Trigonal MgCo2Zn3Si2 from first principles

MgCo2Zn3Si2 was derived from MgRh2Zn3Si2 (P3m1) by replacing Rh by Co.

We optimised the atoms and lattice with plane-wave r2SCAN in VASP, keeping the symmetry. For comparison we relaxed it with PBEsol (VASP) and the machine-learned potential PET-OMat-S.

Computing times, on virtual CPUs of a shared Intel Xeon server
Method | k-points | One run
r2SCAN (VASP) | 11×11×5 | not given
r2SCAN (GPAW) | 11×11×5 | 3.3 min on 8 CPUs
PBEsol (VASP) | 11×11×5 | not given
OFR2 (VASP) | 11×11×5 | not given
PET-OMat-S | n/a | under 1 s on 1 CPU
One run is the wall time to compute the 8-atom cell from scratch, at fixed geometry with those k-points, plus any analysis of its bands, orbitals and charges, which differs between methods.

The properties listed below are for a state with no moment on Co. The density of states is a broadened average over interpolated bands, and can be 20% or more from the value at the Fermi level itself.

The crystal is trigonal, P3m1 (No. 156), with a = 3.899 Å, c = 8.192 Å. Its sites are Mg 1a (0, 0, 0.999); Si 1c (2/3, 1/3, 0.322), 1c (2/3, 1/3, 0.810); Zn 1a (0, 0, 0.647), 1b (1/3, 2/3, 0.168), 1b (1/3, 2/3, 0.500); Co 1a (0, 0, 0.331), 1b (1/3, 2/3, 0.817).

Property | Method and value
Formation energy (eV/atom) | r2SCAN gives −0.202, PBEsol gives −0.291, PET-OMat-S gives −0.245
Volume per atom (Å³) | r2SCAN gives 13.48, PBEsol gives 13.38, PET-OMat-S gives 13.91
Bulk modulus (GPa) | PET-OMat-S gives 112
Density of states at E_F (states/eV per atom) | r2SCAN gives 0.24, PBEsol gives 0.26

It has no band gap in r2SCAN, and the states at the Fermi level are mainly Co d.

At 0 K, PET-OMat-S finds no imaginary vibration in a supercell of 32 atoms.